Relaxed structures: Ag5Cu6Al

One point defect at a time was put into Ag5Cu6Al: Cu vacancy (site 5 of 6); Ag vacancy (next to 7 Ag and 6 Cu). The perfect cell has 36 atoms. Its lattice was held, and the atoms relaxed.

Ag5Cu6Al (Cm), relaxed in r2SCAN+D3(BJ)-ATM:
{"group": "Cm", "cell": {"a": 13.734, "b": 2.772, "c": 10.165, "beta": 119.4}, "sites": [["Ag", "2a", 0.1409, 0, 0.4852], ["Ag", "2a", 0.169, 0.5, 0.0045], ["Ag", "2a", 0.3243, 0.5, 0.4986], ["Ag", "2a", 0.3402, 0, 0.992], ["Ag", "2a", 0.3911, 0.5, 0.2707], ["Al", "2a", 0.4615, 0, 0.7583], ["Cu", "2a", 0.0017, 0, 0.9916], ["Cu", "2a", 0.0465, 0.5, 0.2248], ["Cu", "2a", 0.1305, 0, 0.7521], ["Cu", "2a", 0.2029, 0, 0.2463], ["Cu", "2a", 0.2918, 0.5, 0.7413], ["Cu", "2a", 0.4997, 0, 0.5347]]}

A neutral Cu vacancy (site 5 of 6) in Ag5Cu6Al (Cm), 36-atom cell, relaxed in r2SCAN:
35
Lattice="6.8925 -4.1712 -0.1631 -6.8925 -4.1712 0.1631 -2.0943 4.1712 -8.8445" pbc="T T T"
Ag 0.261 0 -8.875
Ag 0.262 -2.769 -8.843
Ag -6.63 -1.402 -8.68
Cu 4.356 -1.405 -7.013
Cu -2.537 -2.766 -6.85
Cu -2.517 0 -6.798
Cu -0.477 -4.171 -6.683
Cu -0.474 -1.382 -6.68
Cu -0.474 1.382 -6.68
Ag 2.008 0 -6.586
Ag 2.004 -2.778 -6.528
Ag -4.889 -1.393 -6.365
Ag -2.506 -4.171 -4.558
Ag 4.388 -2.778 -4.633
Ag -2.505 -1.393 -4.47
Ag -0.035 -5.567 -4.444
Ag -0.035 -2.775 -4.444
Ag -0.062 0 -4.411
Cu 2.214 -4.171 -4.178
Cu 2.194 -1.365 -4.204
Cu -4.699 -2.806 -4.041
Cu -1.632 -5.473 -2.282
Cu -1.632 -2.87 -2.282
Cu 2.916 -2.722 -2.283
Al 0.655 -4.171 -2.155
Cu -3.897 -4.171 -2.106
Cu -3.977 -1.449 -2.119
Al 0.578 -1.381 -2.136
Al -6.315 -2.79 -1.973
Ag -2.105 -6.975 -0.156
Ag -2.105 -1.368 -0.156
Cu 0.094 -5.553 -0.063
Cu 0.094 -2.789 -0.063
Ag -2.138 -4.171 0.01
Cu -6.756 -4.171 0.131

A neutral Cu vacancy (site 5 of 6) in Ag5Cu6Al (Cm), 36-atom cell, relaxed in PBEsol:
35
Lattice="6.8401 -4.1523 -0.1641 -6.8401 -4.1523 0.1641 -2.0749 4.1523 -8.7556" pbc="T T T"
Ag 0.253 -2.755 -8.771
Ag 0.257 0 -8.795
Ag -6.587 -1.397 -8.607
Cu 4.315 -1.403 -6.921
Cu -2.525 -2.749 -6.757
Cu -2.512 0 -6.71
Cu -0.462 -4.152 -6.62
Cu -0.459 -1.374 -6.618
Cu -0.459 1.374 -6.618
Ag 1.983 -2.764 -6.477
Ag 1.994 0 -6.527
Ag -4.857 -1.388 -6.313
Ag 4.373 -2.768 -4.579
Ag -2.474 -4.152 -4.498
Ag -0.03 -5.542 -4.401
Ag -0.03 -2.763 -4.401
Ag -2.467 -1.385 -4.415
Ag -0.047 0 -4.371
Cu 2.206 -4.152 -4.166
Cu 2.188 -1.366 -4.182
Cu -4.652 -2.787 -4.018
Cu -1.623 -5.454 -2.251
Cu -1.623 -2.85 -2.251
Cu 2.921 -2.722 -2.266
Cu -3.868 -4.152 -2.088
Al 0.656 -4.152 -2.144
Cu -3.919 -1.43 -2.102
Al 0.561 -1.373 -2.12
Al -6.279 -2.779 -1.956
Ag -2.096 -6.942 -0.132
Cu 0.083 -5.524 -0.053
Cu 0.083 -2.781 -0.053
Ag -2.096 -1.363 -0.132
Ag -2.135 -4.152 0.013
Cu -6.715 -4.152 0.149

A neutral Cu vacancy (site 5 of 6) in Ag5Cu6Al (Cm), 36-atom cell, relaxed in r2SCAN+D3(BJ)-ATM:
35
Lattice="6.8649 -4.1578 -0.1626 -6.8649 -4.1578 0.1626 -2.0856 4.1578 -8.8091" pbc="T T T"
Ag 0.261 -2.76 -8.81
Ag 0.26 0 -8.839
Ag -6.604 -1.398 -8.648
Cu 4.339 -1.402 -6.981
Cu -2.525 -2.756 -6.818
Cu -2.507 0 -6.766
Cu -0.469 -4.158 -6.656
Cu -0.466 -1.377 -6.652
Cu -0.466 1.377 -6.652
Ag 2.002 0 -6.562
Ag 1.997 -2.768 -6.506
Ag -4.868 -1.39 -6.343
Ag 4.372 -2.77 -4.612
Ag -2.496 -4.158 -4.539
Ag -0.036 -5.549 -4.427
Ag -0.036 -2.766 -4.427
Ag -2.493 -1.388 -4.449
Ag -0.062 0 -4.39
Cu 2.204 -4.158 -4.169
Cu 2.185 -1.363 -4.19
Cu -4.68 -2.795 -4.028
Cu -1.63 -5.458 -2.273
Cu -1.63 -2.858 -2.273
Cu 2.906 -2.719 -2.274
Cu -3.887 -4.158 -2.098
Al 0.65 -4.158 -2.147
Cu -3.959 -1.438 -2.112
Al 0.571 -1.376 -2.127
Al -6.294 -2.781 -1.964
Ag -2.096 -6.953 -0.156
Ag -2.096 -1.362 -0.156
Cu 0.093 -5.534 -0.06
Cu 0.093 -2.781 -0.06
Ag -2.13 -4.158 0.01
Cu -6.729 -4.158 0.133

A neutral Ag vacancy (next to 7 Ag and 6 Cu) in Ag5Cu6Al (Cm), 36-atom cell, relaxed in r2SCAN:
35
Lattice="6.8925 -4.1712 -0.1631 -6.8925 -4.1712 0.1631 -2.0943 4.1712 -8.8445" pbc="T T T"
Ag 0.207 -0.007 -8.872
Ag 0.206 -2.781 -8.795
Ag -6.685 -1.383 -8.709
Cu 4.316 -1.434 -6.993
Cu -2.568 -2.781 -6.821
Cu -2.576 0.044 -6.83
Cu -0.547 -4.211 -6.695
Cu -0.547 -1.351 -6.695
Cu -0.49 1.39 -6.699
Ag 1.982 -0.091 -6.534
Ag -4.911 -1.299 -6.371
Ag 4.437 -2.781 -4.673
Ag 0.013 -5.557 -4.46
Ag -2.456 -4.174 -4.522
Ag 0.045 -2.781 -4.541
Ag -2.456 -1.387 -4.522
Ag 0.013 -0.005 -4.46
Cu 2.261 -4.166 -4.194
Cu 2.261 -1.396 -4.194
Cu -4.643 -2.781 -4.06
Cu -1.603 -2.781 -2.259
Cu 3.004 -2.781 -2.281
Cu -1.61 -5.565 -2.246
Al 0.641 -4.167 -2.182
Al 0.641 -1.394 -2.182
Cu -1.61 0.003 -2.246
Cu -3.888 -4.143 -2.111
Cu -3.888 -1.419 -2.111
Al -6.247 -2.781 -1.997
Cu 0.046 -5.557 -0.07
Cu 0.051 -2.781 -0.091
Ag -2.181 -6.952 0.006
Ag -2.181 -4.159 0.003
Ag -2.181 -1.403 0.003
Cu -6.847 -4.175 0.093

A neutral Ag vacancy (next to 7 Ag and 6 Cu) in Ag5Cu6Al (Cm), 36-atom cell, relaxed in PBEsol:
35
Lattice="6.8401 -4.1523 -0.1641 -6.8401 -4.1523 0.1641 -2.0749 4.1523 -8.7556" pbc="T T T"
Ag 0.204 -0.006 -8.795
Ag 0.201 -2.768 -8.719
Ag -6.636 -1.378 -8.631
Cu 4.259 -1.433 -6.896
Cu -2.568 -2.768 -6.73
Cu -2.582 0.049 -6.732
Cu -0.542 -4.192 -6.631
Cu -0.542 -1.344 -6.631
Cu -0.484 1.384 -6.634
Ag 1.955 -0.077 -6.485
Ag -4.885 -1.307 -6.321
Ag 4.436 -2.768 -4.604
Ag -2.419 -4.156 -4.463
Ag 0.045 -2.768 -4.491
Ag -2.419 -1.38 -4.463
Ag 0.027 -5.531 -4.412
Ag 0.027 -0.006 -4.412
Cu 2.258 -4.134 -4.195
Cu 2.258 -1.402 -4.195
Cu -4.593 -2.768 -4.045
Cu 2.991 -2.768 -2.266
Cu -1.593 -5.534 -2.215
Al 0.645 -4.147 -2.169
Cu -1.591 -2.768 -2.229
Al 0.645 -1.389 -2.169
Cu -1.593 -0.002 -2.215
Cu -3.851 -4.128 -2.097
Cu -3.851 -1.408 -2.097
Al -6.193 -2.768 -1.975
Cu 0.036 -5.528 -0.053
Cu 0.042 -2.768 -0.077
Cu 0.036 -0.008 -0.053
Ag -2.17 -6.92 0.007
Ag -2.174 -4.139 0.01
Ag -2.174 -1.398 0.01

A neutral Ag vacancy (next to 7 Ag and 6 Cu) in Ag5Cu6Al (Cm), 36-atom cell, relaxed in r2SCAN+D3(BJ)-ATM:
35
Lattice="6.8649 -4.1578 -0.1626 -6.8649 -4.1578 0.1626 -2.0856 4.1578 -8.8091" pbc="T T T"
Ag 0.206 -2.772 -8.758
Ag 0.206 -0.007 -8.839
Ag -6.659 -1.379 -8.677
Cu 4.295 -1.432 -6.959
Cu -2.56 -2.772 -6.789
Cu -2.57 0.046 -6.796
Cu -0.541 -4.198 -6.669
Cu -0.541 -1.346 -6.669
Cu -0.483 1.386 -6.672
Ag 1.973 -0.092 -6.511
Ag -4.892 -1.294 -6.348
Ag 4.424 -2.772 -4.651
Ag -2.444 -4.161 -4.501
Ag 0.045 -2.772 -4.525
Ag -2.444 -1.383 -4.501
Ag 0.014 -5.539 -4.44
Ag 0.014 -0.005 -4.44
Cu 2.254 -4.148 -4.188
Cu 2.254 -1.396 -4.188
Cu -4.623 -2.772 -4.05
Cu -1.598 -2.772 -2.25
Cu 2.991 -2.772 -2.273
Cu -1.605 -5.546 -2.235
Al 0.639 -4.154 -2.176
Al 0.639 -1.39 -2.176
Cu -1.605 0.003 -2.235
Cu -3.875 -4.131 -2.104
Cu -3.875 -1.413 -2.104
Al -6.221 -2.772 -1.987
Cu 0.044 -5.539 -0.067
Cu 0.05 -2.772 -0.09
Cu 0.044 -0.005 -0.067
Ag -2.173 -6.93 0.007
Ag -2.173 -4.145 0.006
Ag -2.173 -1.399 0.006
